Relaxed structures: Zn

Films of Zn with (0001) faces were cut to different thicknesses. Each has the bulk's composition, and bare surfaces. The in-plane lattice was held at the bulk's, and all atoms relaxed.

The (0001) surface of Zn (P63/mmc), 7.4 Å film, relaxed in PBE (GPAW):
3
Lattice="2.6563 0 0 -1.3282 2.3005 0 0 0 17.922" pbc="T T F"
Zn 1.328 0.767 6.549
Zn 0 1.534 8.961
Zn 1.328 0.767 11.373

The (0001) surface of Zn (P63/mmc), 9.8 Å film, relaxed in PBE (GPAW):
4
Lattice="2.6563 0 0 -1.3282 2.3005 0 0 0 20.383" pbc="T T F"
Zn 1.328 0.767 6.549
Zn 0 1.534 9.018
Zn 1.328 0.767 11.365
Zn 0 1.534 13.834

The (0001) surface of Zn (P63/mmc), 12.3 Å film, relaxed in PBE (GPAW):
5
Lattice="2.6563 0 0 -1.3282 2.3005 0 0 0 22.844" pbc="T T F"
Zn 1.328 0.767 6.623
Zn 0 1.534 9.05
Zn 1.328 0.767 11.422
Zn 0 1.534 13.794
Zn 1.328 0.767 16.221

The (0001) surface of Zn (P63/mmc), 14.8 Å film, relaxed in PBE (GPAW):
6
Lattice="2.6563 0 0 -1.3282 2.3005 0 0 0 25.305" pbc="T T F"
Zn 1.328 0.767 6.568
Zn 0 1.534 9.051
Zn 1.328 0.767 11.441
Zn 0 1.534 13.864
Zn 1.328 0.767 16.254
Zn 0 1.534 18.737
